Relaxed structures: TiS3

In TiS3, one Ti atom in 8 was replaced by Sc, Zr or Hf. All runs used one cell of 32 atoms, in which the atoms and the lattice relaxed.

TiS3 (P21/m), relaxed in r2SCAN+D3(BJ) (VASP):
{"group": "P2_1/m", "cell": {"a": 4.976, "b": 3.398, "c": 8.763, "beta": 97.31}, "sites": [["S", "2e", 0.0284, 0.75, 0.8232], ["S", "2e", 0.2618, 0.25, 0.5504], ["S", "2e", 0.3775, 0.25, 0.1725], ["Ti", "2e", 0.2161, 0.75, 0.347]]}

TiS3 (P21/m), relaxed in BEEF-vdW (VASP):
{"group": "P2_1/m", "cell": {"a": 5.083, "b": 3.426, "c": 9.241, "beta": 96.96}, "sites": [["S", "2e", 0.0194, 0.75, 0.8096], ["S", "2e", 0.2608, 0.25, 0.5479], ["S", "2e", 0.3806, 0.25, 0.1887], ["Ti", "2e", 0.2182, 0.75, 0.3544]]}

Sc substituting for Ti in TiS3 (P21/m), 1 in 8, relaxed in r2SCAN+D3(BJ) (VASP):
32
Lattice="-4.9996 6.8009 -0.0145 -4.9996 -6.8009 -0.0145 3.8526 0 8.7912" pbc="T T T"
S -3.311 -2.415 1.421
S -8.31 0.715 1.406
S -5.342 -2.418 1.459
S -0.342 0.718 1.473
S -3.318 0.892 1.544
S -3.318 4.209 1.544
S -5.335 0.892 1.572
S -5.335 4.208 1.572
Sc -4.307 -4.251 3.003
Ti 0.685 -0.859 3.072
Ti -4.314 -0.841 3.057
Ti -4.315 2.55 3.111
S -6.824 -0.851 3.934
S -1.824 -0.85 3.948
S -1.779 -4.251 3.963
S -1.869 2.55 3.96
S -4.321 -2.483 4.845
S -4.323 0.845 4.851
S 0.678 0.783 4.859
S -4.323 4.256 4.851
Ti -1.83 -2.546 5.736
Ti -6.83 0.846 5.721
Ti -1.832 0.849 5.733
Ti -1.832 4.252 5.733
S -2.834 -4.251 7.237
S -0.809 -4.251 7.222
S -5.815 -0.86 7.207
S -2.839 -0.852 7.234
S -0.815 -0.84 7.221
S 2.161 -0.849 7.249
S -0.799 2.55 7.199
S -2.824 2.55 7.261

Sc substituting for Ti in TiS3 (P21/m), 1 in 8, relaxed in rev-vdW-DF2 (VASP):
32
Lattice="-4.99 6.7861 -0.0254 -4.99 -6.7861 -0.0254 3.8643 0 8.7971" pbc="T T T"
S -5.337 -2.419 1.445
S -3.274 -2.417 1.408
S -8.264 0.72 1.383
S -0.347 0.723 1.471
S -3.283 0.89 1.532
S -3.283 4.2 1.532
S -5.33 0.89 1.56
S -5.33 4.2 1.56
Sc -4.291 -4.241 2.97
Ti -4.296 -0.835 3.029
Ti 0.694 -0.861 3.054
Ti -4.298 2.545 3.083
S -1.766 -4.241 3.948
S -6.799 -0.849 3.908
S -1.809 -0.848 3.933
S -1.854 2.545 3.945
S -4.303 -2.48 4.841
S -4.305 0.843 4.849
S -4.305 4.246 4.849
S 0.687 0.784 4.866
Ti -1.817 -2.541 5.739
Ti -6.807 0.845 5.713
Ti -1.819 0.847 5.736
Ti -1.819 4.243 5.736
S -2.836 -4.241 7.241
S -0.783 -4.241 7.224
S -5.782 -0.857 7.202
S -2.844 -0.851 7.234
S -0.792 -0.84 7.227
S -0.775 2.545 7.203
S 2.146 -0.846 7.259
S -2.828 2.545 7.264

Sc substituting for Ti in TiS3 (P21/m), 1 in 8, relaxed in BEEF-vdW (VASP):
32
Lattice="-5.1111 6.863 -0.0284 -5.1111 -6.863 -0.0284 3.9617 0 9.2711" pbc="T T T"
S -5.415 -2.434 1.645
S -3.374 -2.433 1.634
S -8.485 0.717 1.605
S -0.304 0.719 1.674
S -5.408 0.903 1.771
S -3.383 0.903 1.763
S -5.408 4.244 1.771
S -3.383 4.244 1.763
Sc -4.389 -4.289 3.216
Ti -4.395 -0.853 3.28
Ti 0.716 -0.863 3.308
Ti -4.395 2.574 3.341
S -1.802 -4.289 4.194
S -6.964 -0.858 4.152
S -1.853 -0.857 4.18
S -1.902 2.574 4.193
S -4.409 -2.508 5.062
S 0.702 0.793 5.09
S -4.41 0.852 5.074
S -4.41 4.296 5.074
Ti -6.971 0.855 5.939
Ti -1.86 -2.57 5.967
Ti -1.869 0.856 5.966
Ti -1.869 4.291 5.966
S -5.961 -0.865 7.447
S -2.887 -4.289 7.463
S -0.851 -4.289 7.484
S -2.884 -0.862 7.476
S -0.85 -0.851 7.475
S 2.227 -0.854 7.505
S -2.877 2.574 7.495
S -0.841 2.574 7.455

Zr substituting for Ti in TiS3 (P21/m), 1 in 8, relaxed in r2SCAN+D3(BJ) (VASP):
32
Lattice="-4.9959 6.8598 -0.0153 -4.9959 -6.8598 -0.0153 3.8517 0 8.7431" pbc="T T T"
S -3.301 -2.457 1.433
S -8.297 0.742 1.417
S -5.344 -2.457 1.465
S -0.348 0.742 1.48
S -3.311 0.893 1.534
S -3.311 4.252 1.534
S -5.335 0.893 1.561
S -5.335 4.252 1.561
Zr -4.311 -4.287 2.979
Ti 0.683 -0.894 3.039
Ti -4.313 -0.821 3.023
Ti -4.314 2.572 3.054
S -1.789 -4.287 3.94
S -6.817 -0.858 3.916
S -1.821 -0.857 3.931
S -1.852 2.572 3.937
S -4.317 -2.504 4.818
S 0.679 0.789 4.833
S -4.318 0.858 4.81
S -4.318 4.287 4.81
Ti -1.824 -2.564 5.702
Ti -6.82 0.849 5.686
Ti -1.829 0.851 5.7
Ti -1.829 4.293 5.7
S -2.832 -4.287 7.198
S -0.807 -4.287 7.181
S -5.805 -0.864 7.169
S -2.833 -0.857 7.205
S -0.809 -0.851 7.184
S 2.163 -0.858 7.22
S -2.824 2.572 7.212
S -0.8 2.572 7.166

Zr substituting for Ti in TiS3 (P21/m), 1 in 8, relaxed in rev-vdW-DF2 (VASP):
32
Lattice="-4.9885 6.8481 -0.0206 -4.9885 -6.8481 -0.0206 3.8553 0 8.7539" pbc="T T T"
S -3.274 -2.453 1.421
S -8.263 0.741 1.401
S -5.346 -2.451 1.455
S -0.358 0.739 1.475
S -3.285 0.892 1.525
S -3.285 4.244 1.525
S -5.337 0.892 1.554
S -5.337 4.244 1.554
Zr -4.299 -4.28 2.97
Ti 0.688 -0.893 3.035
Ti -4.301 -0.82 3.015
Ti -4.302 2.568 3.047
S -1.778 -4.28 3.936
S -6.802 -0.856 3.904
S -1.813 -0.856 3.925
S -1.847 2.568 3.932
S -4.306 -2.499 4.824
S 0.683 0.787 4.844
S -4.307 0.856 4.816
S -4.307 4.28 4.816
Ti -1.817 -2.56 5.711
Ti -6.805 0.848 5.69
Ti -1.823 0.85 5.709
Ti -1.823 4.286 5.709
S -2.841 -4.28 7.207
S -0.788 -4.28 7.191
S -5.777 -0.862 7.173
S -2.84 -0.856 7.214
S 2.148 -0.856 7.235
S -0.789 -0.85 7.194
S -2.834 2.568 7.221
S -0.782 2.568 7.177

Zr substituting for Ti in TiS3 (P21/m), 1 in 8, relaxed in BEEF-vdW (VASP):
32
Lattice="-5.1018 6.9138 -0.0272 -5.1018 -6.9138 -0.0272 3.9526 0 9.2254" pbc="T T T"
S -8.466 0.751 1.623
S -5.418 -2.478 1.656
S -3.364 -2.479 1.65
S -0.316 0.75 1.684
S -5.409 0.901 1.761
S -3.374 0.901 1.756
S -5.409 4.284 1.761
S -3.374 4.285 1.756
Zr -4.392 -4.321 3.201
Ti -4.393 -0.829 3.243
Ti 0.709 -0.9 3.27
Ti -4.393 2.593 3.278
S -6.95 -0.864 4.135
S -1.821 -4.321 4.169
S -1.849 -0.864 4.162
S -1.876 2.593 4.168
S -4.402 -2.523 5.045
S -4.402 0.864 5.038
S -4.402 4.321 5.038
S 0.7 0.795 5.072
Ti -1.856 -2.585 5.939
Ti -6.957 0.856 5.912
Ti -1.86 0.857 5.938
Ti -1.86 4.328 5.938
S -2.88 -4.321 7.436
S -0.845 -4.321 7.442
S -5.948 -0.867 7.422
S -2.88 -0.864 7.447
S -0.846 -0.861 7.449
S -0.835 2.593 7.426
S 2.222 -0.864 7.474
S -2.87 2.593 7.452

Hf substituting for Ti in TiS3 (P21/m), 1 in 8, relaxed in r2SCAN+D3(BJ) (VASP):
32
Lattice="-4.9917 6.8458 -0.0146 -4.9917 -6.8458 -0.0146 3.8473 0 8.7344" pbc="T T T"
S -3.297 -2.483 1.447
S -8.288 0.772 1.432
S -5.343 -2.482 1.478
S -0.351 0.77 1.492
S -3.307 0.883 1.525
S -3.307 4.251 1.525
S -5.333 0.884 1.552
S -5.333 4.251 1.552
Hf -4.309 -4.279 2.996
Ti 0.682 -0.886 3.032
Ti -4.31 -0.826 3.017
Ti -4.311 2.567 3.042
S -1.8 -4.279 3.931
S -6.812 -0.856 3.91
S -1.82 -0.856 3.924
S -1.84 2.567 3.928
S -4.314 -2.511 4.81
S 0.678 0.8 4.825
S -4.315 0.856 4.801
S -4.315 4.279 4.801
Ti -1.823 -2.56 5.696
Ti -6.815 0.848 5.681
Ti -1.828 0.85 5.694
Ti -1.828 4.284 5.694
S -2.829 -4.279 7.196
S -0.805 -4.279 7.173
S -5.8 -0.86 7.165
S -2.831 -0.855 7.2
S -0.808 -0.851 7.18
S 2.16 -0.856 7.214
S -2.825 2.567 7.205
S -0.8 2.567 7.165

Hf substituting for Ti in TiS3 (P21/m), 1 in 8, relaxed in rev-vdW-DF2 (VASP):
32
Lattice="-4.9847 6.8363 -0.0198 -4.9847 -6.8363 -0.0198 3.8508 0 8.7455" pbc="T T T"
S -3.27 -2.475 1.433
S -8.255 0.766 1.414
S -5.346 -2.473 1.466
S -0.361 0.764 1.485
S -5.335 0.884 1.546
S -3.282 0.884 1.516
S -5.335 4.243 1.546
S -3.282 4.243 1.516
Hf -4.297 -4.273 2.986
Ti 0.686 -0.886 3.028
Ti -4.298 -0.823 3.009
Ti -4.299 2.564 3.036
S -1.788 -4.273 3.927
S -6.797 -0.855 3.899
S -1.813 -0.854 3.919
S -1.837 2.564 3.924
S -4.304 -2.505 4.817
S 0.681 0.796 4.837
S -4.305 0.854 4.808
S -4.305 4.273 4.808
Ti -1.816 -2.556 5.706
Ti -6.801 0.847 5.686
Ti -1.822 0.849 5.704
Ti -1.822 4.278 5.704
S -2.838 -4.273 7.205
S -0.786 -4.273 7.184
S -5.773 -0.859 7.17
S -2.839 -0.854 7.209
S -0.788 -0.85 7.19
S 2.145 -0.855 7.229
S -2.834 2.564 7.215
S -0.782 2.564 7.174

Hf substituting for Ti in TiS3 (P21/m), 1 in 8, relaxed in BEEF-vdW (VASP):
32
Lattice="-5.0977 6.9017 -0.0274 -5.0977 -6.9017 -0.0274 3.95 0 9.2195" pbc="T T T"
S -8.456 0.776 1.636
S -5.416 -2.5 1.668
S -3.358 -2.501 1.663
S -0.318 0.775 1.696
S -3.369 0.892 1.746
S -3.369 4.284 1.746
S -5.405 0.893 1.751
S -5.405 4.283 1.751
Hf -4.388 -4.314 3.217
Ti -4.389 -0.832 3.236
Ti 0.709 -0.893 3.264
Ti -4.388 2.588 3.266
S -6.944 -0.863 4.129
S -1.831 -4.314 4.162
S -1.847 -0.863 4.156
S -1.862 2.588 4.16
S -4.398 -2.529 5.039
S -4.398 0.863 5.029
S -4.398 4.313 5.029
S 0.7 0.803 5.066
Ti -1.855 -2.581 5.934
Ti -6.952 0.855 5.907
Ti -1.858 0.856 5.934
Ti -1.858 4.32 5.934
S -2.882 -4.314 7.43
S -0.847 -4.314 7.44
S -5.938 -0.864 7.413
S -2.874 -0.863 7.447
S -0.84 -0.861 7.441
S -2.876 2.588 7.44
S -0.84 2.588 7.431
S 2.224 -0.863 7.474
